WIn2SbO8 (Cmmm)

WIn2SbO8 was modelled from MoIn2SbO8 (Cmmm) by replacing Mo by W.

How was it computed?
Structure relaxed by r2SCAN in our DFT code. Relaxed separately: the hybrid HSE06 (our DFT code), PBEsol (our DFT code) and the machine-learned potential SevenNet-0.

Computing times, on virtual CPUs of a shared AMD EPYC server
Method | k-points | One run
r2SCAN (our DFT code) | 7×7×5 | 85 s on 1 CPU
PBEsol (our DFT code) | 7×7×5 | 44 s on 1 CPU
r2SCAN-L (VASP) | 7×7×5 | not given
r2SCAN (our DFT code, second run) | 7×7×5 | 49 s on 1 CPU
HSE06 (our DFT code) | 7×7×5 | 2.6 min on 6 CPUs
SevenNet-0 | n/a | under 1 s on 1 CPU
One run is the wall time to compute the 12-atom cell from scratch, at fixed geometry with those k-points, plus any analysis of its bands, orbitals and charges, which differs between methods.

HSE06 tends to make a metal's bands too wide and its moments too large, so a GGA is often nearer to measurement. The density of states is a broadened average over interpolated bands, and can be 20% or more from the value at the Fermi level itself.

Where are the atoms?
The crystal is orthorhombic, Cmmm (No. 65), with a = 6.697 Å, b = 6.903 Å, c = 6.407 Å. Its sites are O 4g (0.215, 0, 0), 4h (0.204, 0, 1/2), 8n (0, 0.319, 0.238); W 2b (0, 1/2, 0); In 4k (0, 0, 0.249); Sb 2c (0, 1/2, 1/2).

What does the calculation predict?
Property | r2SCAN | HSE06 | PBEsol | SevenNet-0
Formation energy (eV/atom) | −1.876 | −1.663 | −1.735 | n/a
Volume per atom (Å³) | 12.34 | 12.28 | 12.43 | 12.73
Bulk modulus (GPa) | n/a | n/a | 163 | 177
Density of states within 0.4 eV of E_F (states/eV per atom) | 0.12 | 0.10 | 0.10 | n/a
Shear modulus (GPa) | n/a | n/a | 76 | 68
Debye temperature from elasticity (K) | n/a | n/a | 460 | 439
Highest phonon at Γ (cm⁻¹) | 809 | 822 | 792 | 815

It has no band gap in r2SCAN, and the states at the Fermi level are mainly W d and O p. It has none in HSE06 either.

What is known of its stability?
At 0 K, r2SCAN finds no imaginary vibration at the zone centre.